Relaxed structures from a DFT study of interstitial W in HfSiO4 (I41/amd)

They can include metastable forms and reference structures, such as a clean host or a free molecule. Learned potentials proposed many of the starting structures, and made any amorphous part.

A periodic cell (Hf16O64Si16W, charge +6), relaxed in DD-RSH-CAM:
97
Lattice="6.5812 -6.5812 5.9708 6.5812 6.5812 5.9708 -6.5812 -6.5812 5.9708" pbc="T T T"
O -1.316 -1.661 2.533
O 1.303 -1.781 2.727
Hf 3.378 1.56 3.839
O 3.387 -2.896 4.128
O 3.474 -0.474 4.081
Si 0.724 -1.717 4.187
O -0.097 -0.263 4.297
O -0.166 -2.824 4.882
Si 3.322 -1.665 5.126
Hf 0.005 -4.957 5.242
O 1.724 -1.526 5.548
O -4.523 -5.093 5.601
O 2.095 1.526 5.643
O 2.14 -4.982 5.704
O -2.094 -4.871 5.682
O 4.578 -4.873 5.662
O 4.502 1.548 5.683
O 4.286 -1.697 6.385
Hf 6.493 -1.595 6.555
Hf 6.627 4.724 6.63
Si -3.333 -5.025 6.665
Si 3.376 -4.878 6.724
Si 3.277 1.507 6.737
Hf -0.119 -1.763 6.857
O 6.791 -3.665 7.024
O -0.017 -6.162 7.11
O 6.553 2.765 7.13
O 0.039 -3.765 7.185
O 6.627 0.37 7.183
O 6.5 -6.303 7.282
O 3.717 -6.183 7.769
O -3.274 -6.097 7.838
O 3.247 0.323 7.811
O 3.275 2.724 7.798
O 3.215 -3.757 7.865
Hf 3.175 -8.468 8.11
Hf -3.205 -8.251 8.177
Si -0.005 -4.997 8.222
Si 7.859 -3.66 8.179
Si 6.584 1.595 8.254
Hf 3.373 -1.666 8.367
O -1.165 -8.264 8.554
O 1.224 -8.168 8.617
O 1.233 -1.667 8.562
O 5.43 -1.656 8.595
W 5.462 -6.451 8.656
O 7.805 -2.057 8.685
O -1.179 -1.685 8.674
O 1.191 -5.08 9.306
O -1.211 -4.896 9.286
O 7.843 -4.713 9.347
O 5.369 1.588 9.311
O 7.784 1.681 9.337
O 5.219 -4.832 9.39
Si -0.009 -8.236 9.651
Si 0.077 -1.666 9.715
Si 6.533 -1.668 9.742
Hf 3.298 1.621 9.716
Hf 9.886 1.639 9.727
Hf 3.133 -4.823 9.876
O 9.919 -2.898 10.035
O 3.219 -9.422 10.109
O 3.538 -6.982 10.072
O 9.861 -0.481 10.105
O 3.349 -0.443 10.148
O 3.275 -2.817 10.196
O -0.039 -9.432 10.719
O -0.111 -7.042 10.748
O 0.111 -2.913 10.747
O 6.67 -0.442 10.735
O 6.485 -2.841 10.826
O 0.045 -0.492 10.811
Hf 0.021 -11.517 11.092
Si 9.899 -1.722 11.146
Si 3.297 -8.199 11.169
Hf -0.023 -4.988 11.216
Hf 6.586 -4.832 11.27
Si 3.3 -1.602 11.256
O 2.058 -4.936 11.671
O 4.48 -4.927 11.678
O 2.059 -8.095 12.223
O 11.105 -1.784 12.199
O 8.687 -1.733 12.237
O 4.465 -8.241 12.324
O 2.1 -1.624 12.318
O 4.52 -1.606 12.284
Si 3.284 -4.92 12.741
Hf 6.586 -1.64 12.689
O 6.564 -6.205 13.021
O 6.631 -3.77 13.108
O 2.862 -10.284 13.629
O 3.255 -6.129 13.811
O 3.293 -3.729 13.796
Si 6.586 -5.015 14.146
Hf 3.383 -8.097 14.192
O 5.387 -5.025 15.229
O 7.785 -4.992 15.228

A periodic cell (Hf16O64Si16W, charge +5, net moment 1 μB), relaxed in DD-RSH-CAM:
97
Lattice="6.5812 -6.5812 5.9708 6.5812 6.5812 5.9708 -6.5812 -6.5812 5.9708" pbc="T T T"
O 1.227 -1.844 2.581
O -1.2 -1.81 2.656
Si 0.108 -1.845 3.691
Hf 3.347 1.534 3.854
O 3.249 -0.499 4.143
O 3.262 -2.89 4.162
O -0.119 -0.299 4.255
O 0.059 -2.827 4.907
Hf 0.015 -4.98 5.244
Si 3.25 -1.694 5.225
O -4.528 -5.105 5.598
O 4.545 -4.862 5.649
O 2.111 -5.009 5.68
O -2.095 -4.878 5.683
O 2.075 1.57 5.655
O 4.488 1.553 5.67
O 4.462 -1.693 6.286
O 2.045 -1.623 6.29
Hf 6.504 -1.61 6.553
Hf 6.649 4.723 6.597
Si -3.337 -5.038 6.665
Si 3.334 -4.877 6.707
Si 3.268 1.556 6.732
Hf 0.041 -1.744 6.829
O 6.807 -3.682 7.016
O -0.022 -6.175 7.109
O 6.542 2.746 7.108
O 6.413 -6.313 7.203
O 0.012 -3.776 7.177
O 6.618 0.358 7.171
O 3.595 -6.16 7.755
O -3.289 -6.112 7.843
O 3.208 -3.745 7.832
O 3.3 0.387 7.816
O 3.264 2.77 7.794
Hf 3.173 -8.418 8.131
Hf -3.266 -8.256 8.204
Si -0.025 -5.001 8.215
Si 7.864 -3.658 8.18
Hf 3.304 -1.648 8.213
Si 6.579 1.578 8.234
O -1.209 -8.254 8.585
O 1.202 -8.196 8.596
W 5.399 -6.367 8.61
O -1.171 -1.684 8.636
O 1.222 -1.661 8.64
O 5.403 -1.667 8.571
O 7.797 -2.058 8.678
O 1.174 -5.056 9.298
O -1.235 -4.944 9.281
O 7.841 -4.711 9.346
O 5.38 1.649 9.313
O 7.782 1.642 9.31
O 5.204 -4.758 9.426
Si -0.019 -8.251 9.648
Si 0.033 -1.672 9.718
Si 6.498 -1.679 9.721
Hf 3.291 1.616 9.7
Hf 9.87 1.648 9.726
Hf 3.131 -4.772 9.853
O 3.561 -6.99 10.027
O 3.237 -9.413 10.106
O 9.939 -2.902 10.054
O 3.261 -2.794 10.147
O 9.884 -0.486 10.1
O 3.359 -0.423 10.108
O -0.005 -9.453 10.705
O -0.063 -7.048 10.733
O 0.052 -2.925 10.742
O 6.637 -0.448 10.716
O 6.483 -2.841 10.823
O -0.004 -0.498 10.805
Hf 0.005 -11.529 11.099
Si 3.344 -8.19 11.166
Hf -0.032 -5.004 11.203
Hf 6.555 -4.848 11.235
Si 9.899 -1.716 11.159
Si 3.309 -1.584 11.208
O 2.047 -4.926 11.661
O 4.461 -4.919 11.677
O 2.118 -8.089 12.228
O 8.674 -1.719 12.234
O 4.541 -8.237 12.274
O 11.083 -1.752 12.266
O 2.099 -1.61 12.263
O 4.502 -1.608 12.278
Si 3.268 -4.917 12.737
Hf 6.561 -1.655 12.679
O 6.56 -6.191 13.01
O 6.596 -3.765 13.1
O 2.868 -10.293 13.631
O 3.259 -6.128 13.802
O 3.279 -3.727 13.8
Si 6.573 -5.008 14.138
Hf 3.426 -8.1 14.162
O 5.376 -5.015 15.227
O 7.775 -4.999 15.219

A periodic cell (Hf16O64Si16W, charge +4, net moment 2 μB), relaxed in DD-RSH-CAM:
97
Lattice="6.5812 -6.5812 5.9708 6.5812 6.5812 5.9708 -6.5812 -6.5812 5.9708" pbc="T T T"
W 1.639 0.137 1.49
O -1.203 -1.699 2.627
O 1.224 -1.455 2.648
Si -0.042 -1.598 3.74
Hf 3.436 1.705 3.793
O 3.33 -0.439 4.11
O 3.338 -2.853 4.18
O 0.055 -2.819 4.768
O -0.029 -0.375 4.786
Hf 0.041 -4.917 5.188
Si 3.299 -1.613 5.241
O -2.068 -4.814 5.506
O 2.082 1.646 5.543
O 2.07 -4.932 5.65
O 4.446 -4.935 5.621
O 4.503 1.678 5.634
O -4.544 -5.121 6.075
O 2.084 -1.62 6.292
O 4.504 -1.6 6.304
Hf 6.326 4.765 6.593
Si 3.261 -4.921 6.734
Si -3.032 -4.804 6.727
Hf 0.005 -1.636 6.723
Hf 6.582 -1.604 6.73
Si 3.254 1.658 6.668
O -0.028 -6.124 7.119
O -0.013 -3.718 7.118
O 6.415 -3.691 7.089
O 6.607 0.447 7.11
O 6.622 2.841 7.11
O 6.264 -6.119 7.183
O -2.975 -6.133 7.733
O 3.258 2.863 7.746
O 3.317 -6.124 7.806
O -3.123 -3.7 7.842
O 3.304 -3.718 7.806
O 3.263 0.464 7.754
Hf 3.262 -8.196 8.226
Si 0.029 -4.921 8.191
Si 6.326 -4.799 8.199
Hf 3.288 -1.637 8.2
Si 6.61 1.632 8.187
Hf -3.035 -8.399 8.334
O 1.248 -8.193 8.623
O 7.773 -1.667 8.614
O -1.213 -1.603 8.619
O 1.208 -1.617 8.631
O 5.361 -1.641 8.644
O -1.107 -8.256 8.653
O 7.835 -5.127 8.847
O 5.394 1.656 9.223
O -1.156 -4.938 9.304
O 1.22 -4.928 9.276
O 7.793 1.654 9.279
O 5.357 -4.82 9.418
Hf 3.362 1.67 9.557
Si 0.097 -8.222 9.729
Hf 3.251 -4.917 9.736
Si -0.008 -1.614 9.681
Si 6.577 -1.649 9.704
Hf 9.835 1.61 9.724
O 3.247 -9.45 10.119
O 3.304 -7.019 10.122
O 9.816 -2.849 10.114
O 3.321 -0.372 10.143
O 9.836 -0.436 10.112
O 3.234 -2.815 10.157
O -0.044 -2.852 10.745
O 0.054 -9.431 10.782
O 0.041 -7.018 10.783
O 6.629 -2.872 10.772
O -0.037 -0.442 10.814
O 6.567 -0.439 10.776
Hf -0.147 -11.459 11.134
Si 3.296 -8.231 11.192
Hf 0.035 -4.971 11.172
Si 3.332 -1.596 11.187
Si 9.775 -1.64 11.166
Hf 6.51 -4.913 11.336
O 2.079 -4.926 11.616
O 4.478 -4.923 11.673
O 10.979 -1.676 12.243
O 2.099 -8.254 12.282
O 4.511 -8.225 12.254
O 4.496 -1.705 12.298
O 8.624 -1.609 12.272
O 2.072 -1.451 12.286
Si 3.261 -4.95 12.708
Hf 6.612 -1.616 12.67
O 6.607 -6.117 13.142
O 6.614 -3.719 13.148
O 3.266 -6.136 13.784
O 3.248 -3.742 13.787
Hf 3.291 -8.187 14.166
Si 6.618 -4.923 14.228
O 5.369 -4.904 15.262
O 7.79 -4.936 15.353

A periodic cell (Hf16O64Si16W, charge +3, net moment 3 μB), relaxed in DD-RSH-CAM:
97
Lattice="6.5812 -6.5812 5.9708 6.5812 6.5812 5.9708 -6.5812 -6.5812 5.9708" pbc="T T T"
W 1.638 0.099 1.489
O -1.22 -1.734 2.636
O 1.204 -1.559 2.654
Si -0.043 -1.638 3.737
Hf 3.389 1.676 3.769
O 3.313 -0.464 4.1
O 3.323 -2.876 4.17
O 0.036 -2.848 4.785
O -0.041 -0.409 4.778
Hf 0.029 -4.941 5.194
Si 3.287 -1.636 5.228
O -2.067 -4.823 5.516
O 2.069 -4.956 5.644
O 4.451 -4.957 5.615
O 2.074 1.621 5.559
O 4.488 1.646 5.629
O -4.545 -5.051 5.985
O 2.075 -1.64 6.286
O 4.491 -1.624 6.295
Hf 6.365 4.745 6.622
Si 3.266 -4.947 6.725
Si -3.087 -4.805 6.705
Hf -0.006 -1.66 6.721
Hf 6.574 -1.632 6.719
Si 3.252 1.632 6.676
O -0.031 -6.146 7.117
O -0.015 -3.739 7.126
O 6.412 -3.704 7.082
O 6.593 0.415 7.112
O 6.604 2.8 7.105
O 6.255 -6.129 7.205
O -2.98 -6.129 7.713
O 3.306 -6.147 7.802
O -3.136 -3.705 7.837
O 3.29 -3.739 7.793
O 3.26 0.438 7.763
O 3.251 2.836 7.756
Hf 3.258 -8.225 8.222
Si 0.01 -4.946 8.194
Si 6.362 -4.805 8.214
Hf 3.282 -1.659 8.198
Si 6.595 1.601 8.191
Hf -3.09 -8.418 8.297
O -1.135 -8.279 8.639
O 1.231 -8.215 8.618
O 5.357 -1.665 8.637
O 7.768 -1.682 8.613
O -1.215 -1.624 8.624
O 1.2 -1.64 8.633
O 7.82 -5.051 8.933
O 5.378 1.629 9.227
O -1.175 -4.957 9.304
O 1.206 -4.956 9.275
O 7.783 1.626 9.279
O 5.342 -4.822 9.403
Hf 3.336 1.64 9.593
Si 0.067 -8.245 9.715
Hf 3.247 -4.941 9.725
Si 6.571 -1.668 9.7
Si -0.012 -1.636 9.691
Hf 9.841 1.59 9.72
O 3.234 -9.467 10.118
O 3.298 -7.04 10.118
O 9.819 -2.871 10.119
O 3.24 -2.848 10.134
O 9.838 -0.46 10.115
O 3.316 -0.409 10.141
O -0.048 -2.876 10.749
O 0.037 -9.452 10.771
O 0.019 -7.042 10.774
O 6.623 -2.885 10.772
O -0.037 -0.464 10.819
O 6.559 -0.459 10.772
Hf -0.113 -11.487 11.15
Si 3.285 -8.25 11.19
Hf 0.016 -4.991 11.17
Si 9.79 -1.663 11.175
Si 3.318 -1.638 11.181
Hf 6.52 -4.941 11.297
O 2.073 -4.955 11.611
O 4.478 -4.952 11.663
O 2.088 -8.263 12.276
O 4.5 -8.246 12.253
O 4.495 -1.734 12.283
O 10.991 -1.697 12.251
O 2.071 -1.559 12.265
O 8.626 -1.633 12.271
Si 3.261 -4.98 12.699
Hf 6.599 -1.644 12.667
O 6.597 -6.143 13.126
O 6.606 -3.745 13.134
O 3.264 -6.166 13.778
O 3.253 -3.781 13.785
Hf 3.283 -8.213 14.171
Si 6.604 -4.949 14.213
O 7.783 -4.96 15.331
O 5.369 -4.935 15.26

A periodic cell (Hf16O64Si16W, charge +2, net moment 2 μB), relaxed in DD-RSH-CAM:
97
Lattice="6.5812 -6.5812 5.9708 6.5812 6.5812 5.9708 -6.5812 -6.5812 5.9708" pbc="T T T"
W 1.638 0.1 1.489
O -1.218 -1.728 2.656
O 1.222 -1.615 2.684
Si -0.03 -1.653 3.743
Hf 3.382 1.669 3.763
O 3.309 -0.447 4.121
O 3.32 -2.87 4.172
O 0.026 -2.855 4.805
O -0.032 -0.419 4.784
Hf 0.029 -4.946 5.196
Si 3.289 -1.638 5.225
O -2.061 -4.829 5.527
O 2.067 -4.954 5.642
O 4.449 -4.944 5.61
O 2.07 1.626 5.568
O 4.485 1.645 5.631
O -4.525 -5.053 5.948
O 2.076 -1.64 6.288
O 4.491 -1.626 6.298
Hf 6.421 4.806 6.644
Si 3.266 -4.946 6.72
Si -3.089 -4.839 6.719
Hf -0.005 -1.66 6.724
Hf 6.573 -1.634 6.712
Si 3.254 1.635 6.68
O -0.02 -6.144 7.119
O -0.014 -3.739 7.132
O 6.435 -3.715 7.085
O 6.591 0.416 7.117
O 6.597 2.806 7.106
O 6.192 -6.144 7.197
O -2.917 -6.143 7.722
O 3.296 -6.144 7.8
O -3.159 -3.715 7.834
O 3.289 -3.739 7.786
O 3.261 0.437 7.765
O 3.249 2.834 7.763
Hf 3.269 -8.229 8.209
Si 0.01 -4.946 8.199
Si 6.364 -4.839 8.2
Hf 3.281 -1.66 8.195
Si 6.591 1.612 8.19
Hf -3.146 -8.357 8.275
O -1.141 -8.269 8.63
O 1.233 -8.217 8.624
O 5.359 -1.666 8.633
O 7.769 -1.679 8.613
O -1.215 -1.626 8.621
O 1.199 -1.641 8.631
O 7.801 -5.054 8.971
O 5.374 1.628 9.232
O 1.208 -4.954 9.277
O -1.173 -4.944 9.309
O 7.779 1.628 9.28
O 5.336 -4.829 9.392
Hf 3.331 1.638 9.608
Si 0.051 -8.24 9.709
Hf 3.247 -4.946 9.723
Si 6.571 -1.67 9.699
Si -0.014 -1.639 9.694
Hf 9.847 1.616 9.709
O 3.238 -9.468 10.122
O 3.299 -7.042 10.118
O 3.249 -2.855 10.114
O 9.824 -2.867 10.118
O 9.84 -0.454 10.115
O 3.308 -0.419 10.135
O -0.044 -2.87 10.747
O 0.033 -9.448 10.771
O 0.016 -7.035 10.775
O 6.618 -2.887 10.768
O 6.558 -0.461 10.771
O -0.033 -0.447 10.798
Hf -0.108 -11.493 11.156
Si 3.285 -8.251 11.191
Hf 0.01 -4.965 11.181
Si 3.305 -1.653 11.176
Si 9.805 -1.658 11.181
Hf 6.526 -4.943 11.282
O 2.077 -4.953 11.609
O 4.482 -4.953 11.657
O 2.053 -1.615 12.234
O 2.087 -8.26 12.277
O 4.498 -8.247 12.256
O 4.493 -1.727 12.264
O 10.998 -1.688 12.26
O 8.623 -1.635 12.266
Si 3.266 -4.969 12.7
Hf 6.587 -1.648 12.681
O 6.596 -6.144 13.125
O 6.607 -3.747 13.127
O 3.265 -6.165 13.773
O 3.259 -3.776 13.783
Hf 3.283 -8.215 14.178
Si 6.602 -4.946 14.209
O 7.787 -4.955 15.322
O 5.372 -4.936 15.258

A periodic cell (Hf16O64Si16W, charge +1, net moment 1 μB), relaxed in DD-RSH-CAM:
97
Lattice="6.5812 -6.5812 5.9708 6.5812 6.5812 5.9708 -6.5812 -6.5812 5.9708" pbc="T T T"
W 1.639 0.139 1.488
O -1.238 -1.729 2.665
O 1.193 -1.608 2.674
Si -0.042 -1.65 3.737
Hf 3.343 1.633 3.716
O 3.335 -0.451 4.146
O 3.303 -2.871 4.176
O 0.027 -2.852 4.803
O -0.044 -0.423 4.789
Hf 0.038 -4.946 5.187
Si 3.294 -1.65 5.233
O -2.037 -4.818 5.515
O 2.073 -4.953 5.64
O 4.453 -4.932 5.613
O 2.064 1.613 5.576
O 4.479 1.637 5.622
O -4.486 -5.019 5.869
O 2.078 -1.639 6.292
O 4.492 -1.645 6.31
Hf 6.459 4.859 6.64
Si -3.08 -4.859 6.698
Si 3.271 -4.946 6.72
Hf -0.007 -1.66 6.717
Hf 6.574 -1.643 6.712
Si 3.257 1.629 6.676
O -0.003 -6.145 7.119
O -0.009 -3.739 7.13
O 6.455 -3.724 7.106
O 6.587 0.416 7.118
O 6.603 2.815 7.1
O 6.12 -6.141 7.232
O -2.845 -6.14 7.688
O 3.279 -6.145 7.8
O -3.179 -3.723 7.812
O 3.284 -3.739 7.789
O 3.266 0.432 7.764
O 3.247 2.829 7.76
Hf 3.273 -8.232 8.196
Si 0.005 -4.946 8.199
Si 6.355 -4.859 8.221
Hf 3.282 -1.66 8.202
Si 6.593 1.623 8.182
Hf -3.184 -8.303 8.279
O -1.144 -8.269 8.633
O 1.232 -8.228 8.63
O 5.361 -1.669 8.639
O 7.77 -1.675 8.613
O -1.217 -1.646 8.608
O 1.197 -1.64 8.627
O 7.762 -5.019 9.05
O 5.376 1.633 9.225
O 1.202 -4.953 9.279
O -1.178 -4.932 9.306
O 7.782 1.628 9.277
O 5.313 -4.818 9.404
Hf 3.325 1.641 9.62
Si 0.044 -8.253 9.714
Hf 3.238 -4.946 9.731
Si -0.019 -1.65 9.685
Si 6.575 -1.668 9.702
Hf 9.862 1.624 9.708
O 3.239 -9.462 10.116
O 3.292 -7.038 10.12
O 3.248 -2.851 10.116
O 9.824 -2.877 10.107
O 9.843 -0.461 10.112
O 3.319 -0.423 10.13
O -0.028 -2.871 10.742
O 0.032 -9.459 10.783
O 0.014 -7.042 10.778
O 6.618 -2.881 10.773
O -0.059 -0.451 10.772
O 6.564 -0.456 10.769
Hf -0.068 -11.531 11.203
Si 3.282 -8.249 11.187
Hf -0.006 -4.957 11.183
Si 9.812 -1.671 11.176
Si 3.318 -1.65 11.182
Hf 6.532 -4.94 11.269
O 2.075 -4.953 11.613
O 4.481 -4.948 11.664
O 2.082 -1.608 12.245
O 2.087 -8.256 12.276
O 4.495 -8.249 12.251
O 4.513 -1.729 12.255
O 11.001 -1.688 12.257
O 8.624 -1.647 12.26
Si 3.264 -4.958 12.708
Hf 6.584 -1.651 12.692
O 6.59 -6.149 13.125
O 6.61 -3.752 13.13
O 3.269 -6.165 13.772
O 3.254 -3.767 13.789
Hf 3.282 -8.224 14.179
Si 6.6 -4.952 14.214
O 7.793 -4.967 15.314
O 5.377 -4.944 15.268

A periodic cell (Hf16O64Si16W), relaxed in DD-RSH-CAM:
97
Lattice="6.5812 -6.5812 5.9708 6.5812 6.5812 5.9708 -6.5812 -6.5812 5.9708" pbc="T T T"
O 0.49 0.446 1.242
O 1.237 -1.713 2.677
O -1.205 -1.635 2.726
Si 0.042 -1.655 3.753
Hf 3.341 1.633 3.756
O 3.329 -2.872 4.15
O 3.301 -0.454 4.157
O 0.003 -2.859 4.822
O 0.049 -0.435 4.811
Hf -0.02 -4.948 5.205
Si 3.306 -1.664 5.224
O -2.064 -4.956 5.647
O -4.447 -4.925 5.614
O 2.044 -4.848 5.554
O 4.514 1.628 5.648
O 2.109 1.63 5.685
O 4.461 -4.953 5.755
O 2.096 -1.659 6.29
O 4.503 -1.668 6.308
Si -3.268 -4.951 6.72
Si 3.134 -4.866 6.712
Hf 0.017 -1.661 6.722
Hf 6.595 -1.647 6.714
Si 3.321 1.623 6.738
Hf 6.669 4.882 6.674
O 0.003 -6.151 7.134
O 0.011 -3.744 7.143
O 6.708 -3.708 7.122
O 6.59 0.416 7.129
O 6.577 2.814 7.113
W 4.954 -6.407 7.465
O 2.834 -6.136 7.719
O -3.262 -6.151 7.798
O -3.271 -3.744 7.791
O 3.195 -3.707 7.811
O 3.313 0.416 7.804
O 3.325 2.813 7.819
Hf -3.273 -8.236 8.204
Si 0.008 -4.951 8.213
Si 6.769 -4.867 8.22
Hf 3.309 -1.648 8.218
Si 6.582 1.624 8.194
Hf 3.232 -8.282 8.261
O 1.159 -8.273 8.633
O -1.224 -8.242 8.637
O 1.223 -1.66 8.612
O 5.4 -1.669 8.624
O 7.807 -1.659 8.643
O -1.189 -1.65 8.632
O 5.442 -4.952 9.178
O 7.794 1.63 9.247
O -1.195 -4.956 9.286
O 1.187 -4.925 9.319
O 5.389 1.628 9.284
O 7.859 -4.848 9.379
Si -0.027 -8.261 9.716
Hf 3.283 -4.979 9.665
Si 0.027 -1.663 9.692
Si 6.596 -1.664 9.709
Hf 3.299 1.626 9.714
Hf 9.862 1.637 9.663
O 3.239 -7.043 10.139
O 3.339 -2.881 10.114
O 9.9 -2.857 10.11
O 3.322 -0.466 10.122
O 9.854 -0.436 10.121
O 3.291 -9.459 10.152
O -0.018 -9.462 10.789
O -0.001 -7.048 10.781
O 0.031 -2.877 10.752
O 6.573 -2.872 10.783
O 0.082 -0.462 10.765
O 6.602 -0.454 10.776
Hf 0.039 -11.559 11.239
Si 3.295 -8.244 11.212
Hf 0.023 -4.957 11.191
Hf 6.621 -4.946 11.239
Si 3.349 -1.679 11.187
Si 9.86 -1.655 11.18
O 2.111 -4.952 11.603
O 4.524 -4.973 11.579
O 11.107 -1.636 12.207
O 2.098 -8.241 12.29
O 4.511 -8.231 12.271
O 2.162 -1.691 12.27
O 4.544 -1.659 12.266
O 8.665 -1.714 12.255
Si 3.324 -4.957 12.664
Hf 6.594 -1.655 12.701
O 6.589 -6.155 13.126
O 6.572 -3.755 13.127
O 3.314 -6.155 13.749
O 3.331 -3.755 13.747
Hf 3.304 -8.243 14.176
Si 6.578 -4.957 14.211
O 5.378 -4.973 15.297
O 7.792 -4.953 15.271

A periodic cell (Hf16O64Si16W, charge -1, net moment 1 μB), relaxed in DD-RSH-CAM:
97
Lattice="6.5812 -6.5812 5.9708 6.5812 6.5812 5.9708 -6.5812 -6.5812 5.9708" pbc="T T T"
O 0.505 0.296 0.974
O -1.167 -1.606 2.618
O 1.266 -1.702 2.672
Si 0.045 -1.595 3.711
Hf 3.252 1.609 3.724
O 3.315 -0.472 4.146
O 3.359 -2.89 4.161
O -0.029 -2.816 4.773
O -0.002 -0.403 4.799
Hf -0.034 -4.908 5.19
Si 3.316 -1.672 5.223
O 2.031 -4.814 5.54
O -4.423 -4.892 5.589
O -2.064 -4.948 5.648
O 4.515 1.62 5.634
O 2.116 1.632 5.664
O 4.449 -5.029 5.792
O 2.09 -1.654 6.262
O 4.501 -1.679 6.325
Hf 6.739 4.854 6.592
Si -3.275 -4.96 6.717
Si 3.097 -4.861 6.709
Hf 6.594 -1.7 6.742
Hf 0.009 -1.635 6.686
Si 3.328 1.62 6.719
O 0.01 -6.131 7.129
O 0.011 -3.73 7.123
O 6.567 0.385 7.141
O 6.608 2.794 7.096
O 6.653 -3.75 7.173
W 4.995 -6.416 7.377
O 2.871 -6.149 7.681
O -3.262 -6.175 7.775
O -3.296 -3.761 7.79
O 3.19 -3.693 7.785
O 3.313 0.415 7.794
O 3.308 2.805 7.814
Hf -3.26 -8.258 8.202
Si 0.007 -4.933 8.215
Hf 3.309 -1.643 8.224
Si 6.585 1.611 8.18
Hf 3.236 -8.286 8.258
Si 6.392 -4.855 8.388
O -1.21 -8.251 8.647
O -1.206 -1.706 8.597
O 1.219 -1.658 8.572
O 7.81 -1.647 8.638
O 1.177 -8.274 8.662
O 5.407 -1.657 8.676
O 7.79 1.634 9.243
O -1.219 -4.954 9.267
O 7.75 -4.962 9.337
O 1.198 -4.939 9.3
O 5.382 1.654 9.265
Hf 3.446 -4.97 9.621
O 5.467 -4.287 9.647
Si 0.017 -1.7 9.639
Si -0.021 -8.282 9.736
Si 6.63 -1.626 9.74
Hf 3.3 1.631 9.7
Hf 9.862 1.614 9.665
O 3.313 -9.449 10.134
O 3.289 -7.044 10.107
O 3.294 -2.86 10.09
O 9.857 -2.883 10.096
O 3.326 -0.453 10.13
O 9.875 -0.466 10.155
O 0.067 -2.903 10.71
O 0.013 -0.495 10.685
O -0.005 -9.479 10.813
O -0.01 -7.069 10.792
O 6.605 -0.378 10.762
O 6.794 -2.732 10.91
Si 3.298 -8.234 11.197
Hf 0.036 -4.987 11.164
Si 3.38 -1.687 11.174
Si 9.875 -1.705 11.192
Hf 0.095 -11.601 11.292
Hf 6.605 -4.854 11.275
O 2.078 -4.99 11.635
O 4.505 -5.038 11.671
O 11.126 -1.782 12.208
O 4.582 -1.676 12.246
O 2.096 -8.245 12.271
O 4.498 -8.231 12.269
O 2.207 -1.745 12.263
O 8.713 -1.688 12.307
Si 3.278 -4.99 12.69
Hf 6.631 -1.619 12.723
O 6.583 -6.16 13.153
O 6.576 -3.741 13.17
O 3.27 -6.179 13.794
O 3.312 -3.778 13.77
Hf 3.294 -8.264 14.176
Si 6.568 -4.963 14.234
O 5.362 -4.978 15.308
O 7.797 -4.964 15.278

A periodic cell (Hf16O64Si16W, charge -2), relaxed in DD-RSH-CAM:
97
Lattice="6.5812 -6.5812 5.9708 6.5812 6.5812 5.9708 -6.5812 -6.5812 5.9708" pbc="T T T"
O 0.488 0.276 0.971
O -1.175 -1.655 2.628
O 1.261 -1.698 2.676
Si 0.033 -1.589 3.711
Hf 3.239 1.612 3.721
O 3.316 -0.466 4.144
O 3.346 -2.878 4.154
O -0.018 -2.813 4.781
O -0.006 -0.408 4.813
Hf -0.021 -4.905 5.2
Si 3.311 -1.665 5.222
O 2.043 -4.833 5.546
O -4.428 -4.9 5.591
O 4.513 1.62 5.632
O 4.444 -4.993 5.715
O -2.061 -4.947 5.656
O 2.115 1.634 5.668
O 4.497 -1.681 6.322
O 2.083 -1.631 6.256
Hf 6.722 4.851 6.605
Si -3.28 -4.963 6.716
Si 3.141 -4.857 6.705
Hf 6.591 -1.703 6.745
Hf 0.011 -1.637 6.686
Si 3.332 1.625 6.722
O 0.006 -6.133 7.131
O 0.014 -3.732 7.127
O 6.591 2.796 7.107
O 6.691 -3.73 7.177
O 6.549 0.379 7.155
W 4.967 -6.402 7.407
O 2.847 -6.151 7.676
O -3.27 -6.179 7.772
O -3.301 -3.764 7.791
O 3.14 -3.661 7.753
O 3.316 0.417 7.795
O 3.316 2.811 7.814
Hf -3.265 -8.263 8.198
Si 0.012 -4.937 8.223
Hf 3.307 -1.649 8.233
Si 6.583 1.609 8.185
Hf 3.255 -8.263 8.264
Si 6.348 -4.849 8.38
O -1.213 -8.252 8.647
O -1.207 -1.711 8.6
O 1.215 -1.653 8.57
O 7.814 -1.636 8.647
O 1.172 -8.278 8.657
O 5.41 -1.646 8.678
O 7.794 1.635 9.244
O -1.228 -4.954 9.259
O 1.195 -4.956 9.31
O 7.737 -4.962 9.336
O 5.386 1.653 9.278
Hf 3.554 -5.032 9.518
O 5.489 -4.207 9.648
Si 0.018 -1.703 9.641
Si -0.022 -8.285 9.735
Si 6.632 -1.624 9.744
Hf 3.299 1.631 9.704
Hf 9.875 1.615 9.676
O 3.31 -9.461 10.147
O 3.24 -7.059 10.128
O 3.303 -2.857 10.071
O 9.857 -2.881 10.098
O 3.321 -0.451 10.139
O 9.875 -0.468 10.145
O 0.067 -2.905 10.711
O 0.018 -0.494 10.677
O -0.006 -9.483 10.809
O -0.014 -7.075 10.795
O 6.604 -0.374 10.765
O 6.821 -2.719 10.921
Si 3.287 -8.246 11.206
Hf 0.052 -4.988 11.165
Si 3.377 -1.701 11.168
Si 9.889 -1.698 11.191
Hf 0.07 -11.612 11.314
Hf 6.605 -4.851 11.26
O 4.501 -5.055 11.652
O 2.03 -4.997 11.711
O 11.156 -1.763 12.178
O 4.582 -1.681 12.243
O 2.093 -8.254 12.287
O 4.495 -8.238 12.271
O 2.204 -1.759 12.262
O 8.731 -1.684 12.31
Si 3.281 -4.995 12.684
Hf 6.639 -1.617 12.724
O 6.587 -6.162 13.149
O 6.578 -3.742 13.162
O 3.292 -6.182 13.796
O 3.337 -3.78 13.768
Hf 3.292 -8.262 14.181
Si 6.577 -4.964 14.229
O 5.371 -4.978 15.294
O 7.804 -4.962 15.27
